Computed properties of SrSbPO6 (P312)

SrSbPO6 was modelled from SrSbAsO6 (P312) by replacing As by P.

Method
r2SCAN: meta-GGA DFT (our DFT code), gave the structure
HSE06: hybrid DFT (our DFT code), at the r2SCAN geometry
PBEsol: plane-wave DFT (VASP), relaxed for itself

Computing times, on virtual CPUs of a shared AMD EPYC server
Method | k-points | One run
r2SCAN (our DFT code) | 6×6×5 | 38 s on 1 CPU
PBEsol (VASP) | 6×6×5 | not given
LAK (VASP) | 6×6×5 | not given
HSE06 (our DFT code) | 3×3×3 | 36 s on 1 CPU
HISS (our DFT code) | 3×3×3 | 36 s on 1 CPU
HSE06+BSE (VASP) | 6×6×5 | not given
One run is the wall time to compute the 9-atom cell from scratch, at fixed geometry with those k-points, plus any analysis of its bands, orbitals and charges, which differs between methods. The time of a method with +BSE in its name includes its semilocal bands and screening, but not the run whose gap it borrows.

Spin-orbit coupling is left out of the properties listed below, though the crystal holds Sb. The formation energy's elemental references include orthorhombic P.

Structure
{"space_group": "P312 (No. 149)", "abc_angstrom": [4.951, 4.951, 5.387], "angles": [90, 90, 120], "sites": [["O", "6l", 0.3986, 0.0379, 0.3115], ["P", "1f", 0.6667, 0.3333, 0.5], ["Sr", "1a", 0, 0, 0], ["Sb", "1d", 0.3333, 0.6667, 0.5]]}

Sr has 6 O at 2.53 Å; Sb has 6 O at 1.98 Å; P has 6 O at 1.73 Å.

Stability
At 0 K, r2SCAN finds no imaginary vibration at the zone centre.

Properties
Property | Method and value
Band gap (eV) | r2SCAN gives 4.28, HSE06 gives 5.42, PBEsol gives 3.42
Formation energy (eV/atom) | r2SCAN gives −2.242, PBEsol gives −2.207
Volume per atom (Å³) | r2SCAN gives 12.71, PBEsol gives 12.72
Mean static permittivity | r2SCAN gives 9.4, PBEsol gives 9.8
Bulk modulus (GPa) | PBEsol gives 120
Harmonic-mean electron mass (m_e) | r2SCAN gives 0.469, PBEsol gives 0.460

In r2SCAN the gap is indirect; the valence edge is mainly O p; the conduction edge is mainly Sr s, Sb s, O s and O p. r2SCAN+D4 in our DFT code has no result, as its dispersion term jumps near this geometry. Excitons were added by the Bethe-Salpeter equation (HSE06+BSE, in VASP), on r2SCAN bands moved rigidly to the gap of HSE06. In tests, such excitons' binding energies lay 10 to 90% above those of published calculations. The ions are held still. In a polar crystal their screening weakens the real binding, at times severalfold if it is well under 1 eV. The equation's k-mesh and limited bands can put its refractive index 5% off, or 10% near the absorption edge. HSE06's gap is often 1 to 3 eV too narrow in a wide-gap crystal, and about 1 eV in a thin film, which puts the excitons too low by as much, and an index up to 15% too high. In HSE06+BSE, the lowest direct exciton's binding energy is 0.91 eV and the mean refractive index at 589 nm is 1.85. The binding energy counts from the smallest direct gap, and that exciton is dark or weak. The cohesive energies that follow leave out zero-point motion and spin-orbit coupling. Auxiliary-field quantum Monte Carlo (AFQMC, in our DFT code with VASP) gives a cohesive energy of 4.96 ± 0.08 eV/atom at the r2SCAN geometry, while PBEsol gives 5.37, r2SCAN gives 4.96, Hartree-Fock gives 2.73 and the RPA on Hartree-Fock's orbitals gives 4.49.